Relaxed structures: InGa3PAs3

In InGa3PAs3, one As atom in 12 (next to 2 Ga and 2 In) was replaced by S or Te. All runs used one cell of 32 atoms, in which the atoms and the lattice relaxed.

InGa3PAs3 (Pm), relaxed in PBEsol (VASP):
{"group": "Pm", "cell": {"a": 5.718, "b": 4.025, "c": 8.084, "beta": 90.08}, "sites": [["As", "1a", 0.2196, 0, 0.2466], ["As", "1a", 0.2586, 0, 0.7541], ["As", "1b", 0.7589, 0.5, 0.5129], ["Ga", "1a", 0.0042, 0, 0.5083], ["Ga", "1a", 0.9878, 0, 0.9912], ["Ga", "1b", 0.5062, 0.5, 0.7569], ["In", "1b", 0.5046, 0.5, 0.2433], ["P", "1b", 0.7601, 0.5, 0.9867]]}

S substituting for As (next to 2 Ga and 2 In) in InGa3PAs3 (Pm), 1 in 12, relaxed in PBEsol (VASP):
32
Lattice="5.7285 8.0354 -0.0049 5.7285 -8.0354 -0.0049 -5.7215 0 -8.1052" pbc="T T T"
P 1.378 -6.027 -8.021
Ga 0.083 -4.015 -8.034
P 1.388 -1.992 -8.002
Ga -5.645 0 -8.011
Ga 0.068 0 -8.028
P 1.388 1.992 -8.002
Ga 0.083 4.015 -8.034
P 1.378 6.027 -8.021
As 4.251 -4.018 -6.12
Ga -2.903 -2.005 -6.146
Ga 2.824 -2.008 -6.136
As -1.486 0 -6.105
As 4.24 0 -6.129
Ga -2.903 2.005 -6.146
Ga 2.824 2.008 -6.136
As 4.251 4.018 -6.12
As 1.388 -6.044 -4.169
As 1.388 6.044 -4.169
Ga -0.018 -4.021 -4.127
As 1.383 -2.011 -4.145
Ga -0.017 0 -4.131
Ga 5.69 0 -4.133
As 1.383 2.011 -4.145
Ga -0.018 4.021 -4.127
As 4.489 -4.05 -2.003
In 2.851 -2.026 -1.975
In 8.553 -2.004 -1.985
S -1.235 0 -1.99
As 4.475 0 -2
In 2.851 2.026 -1.975
In 8.553 2.004 -1.985
As 4.489 4.05 -2.003

Te substituting for As (next to 2 Ga and 2 In) in InGa3PAs3 (Pm), 1 in 12, relaxed in PBEsol (VASP):
32
Lattice="5.7408 8.134 -0.0045 5.7408 -8.134 -0.0045 -5.7344 0 -8.1529" pbc="T T T"
Ga 0.078 -4.071 -8.067
Ga 0.083 0 -8.094
Ga 0.078 4.071 -8.067
P 1.401 -6.08 -8.046
P 1.359 -2.037 -8.026
P 1.359 2.037 -8.026
P 1.401 6.08 -8.046
Ga -5.539 0 -7.881
As 4.262 -4.066 -6.156
Ga -2.889 -2.05 -6.176
Ga 2.849 -2.048 -6.186
As -1.501 0 -6.191
Ga -2.889 2.05 -6.176
Ga 2.849 2.048 -6.186
As 4.262 4.066 -6.156
As 4.24 0 -6.117
Ga 0.097 0 -4.339
As 1.362 -6.098 -4.218
Ga -0.035 -4.063 -4.158
As 1.412 -2.06 -4.192
As 1.412 2.06 -4.192
Ga -0.035 4.063 -4.158
As 1.362 6.098 -4.218
Ga 5.707 0 -4.132
As 4.499 -4.051 -2.009
In 8.454 -2.206 -1.996
In 2.857 -2.023 -1.982
Te -1.258 0 -2.006
As 4.485 0 -2.007
In 2.857 2.023 -1.982
In 8.454 2.206 -1.996
As 4.499 4.051 -2.009
